Crystal record: ZrTi3Si2 (Fmm2)

ZrTi3Si2 was derived from Zr2Si (I4/mcm) by replacing 75% of the Zr by Ti in an ordered pattern.

Method
VASP relaxed the cell in r2SCAN, with PBE PAW potentials (Si, Ti_sv, Zr_sv), a 450 eV cutoff, Gaussian smearing of 0.1 eV. That geometry also served for the hybrid HSE06 (VASP). A copy was also relaxed with PBEsol (GPAW) and the machine-learned potential PET-OMat-S.

Computing times, on virtual CPUs of a shared Intel Xeon server
Method | k-points | One run
r2SCAN (VASP) | 9×9×9 | not given
r2SCAN (GPAW) | 9×9×9 | 6.2 min on 8 CPUs
PBEsol (GPAW) | 9×9×9 | 3.2 min on 4 CPUs
r2SCAN-L (VASP) | 9×9×9 | not given
HSE06 (VASP) | 8×8×8 | not given
PET-OMat-S | n/a | under 1 s on 1 CPU
One run is the wall time to compute the 6-atom cell from scratch, at fixed geometry with those k-points, plus any analysis of its bands, orbitals and charges, which differs between methods. HSE06 (VASP) takes its exact exchange from every second k-point along each axis.

HSE06 tends to make a metal's bands too wide and its moments too large, so a GGA is often nearer to measurement. The density of states is a broadened average over interpolated bands, and can be 20% or more from the value at the Fermi level itself. A review of the runs doubts the density of states from PBEsol (GPAW), as the average over energy may be far from the value at the Fermi level itself, and can even change the other way.

Properties
Method | Formation energy (eV/atom) | Volume per atom (Å³) | Bulk modulus (GPa) | Density of states at E_F (states/eV per atom)
r2SCAN | −0.712 | 16.46 | n/a | 0.47
HSE06 | n/a | n/a | n/a | 0.30
PBEsol | −0.729 | 16.09 | n/a | 0.59
PET-OMat-S | −0.679 | 16.63 | 132 | n/a

It has no band gap in r2SCAN, and the states at the Fermi level are mainly Ti d. It has none in HSE06 either.

Stability
At 0 K, PET-OMat-S finds no imaginary vibration in a supercell of 48 atoms.

Structure
The crystal is orthorhombic (Fmm2). Its primitive cell in fractional coordinates:
a, b, c = 6.269, 5.046, 5.146 Å; α, β, γ = 75.92°, 51.32°, 52.76°
Si 0.7464 0.2464 0.2536
Si 0.2464 0.7464 0.7536
Ti 0.1596 0.6596 0.3404
Ti 0.6538 0.8447 0.1553
Ti 0.3447 0.1538 0.8462
Zr 0.8491 0.3491 0.6509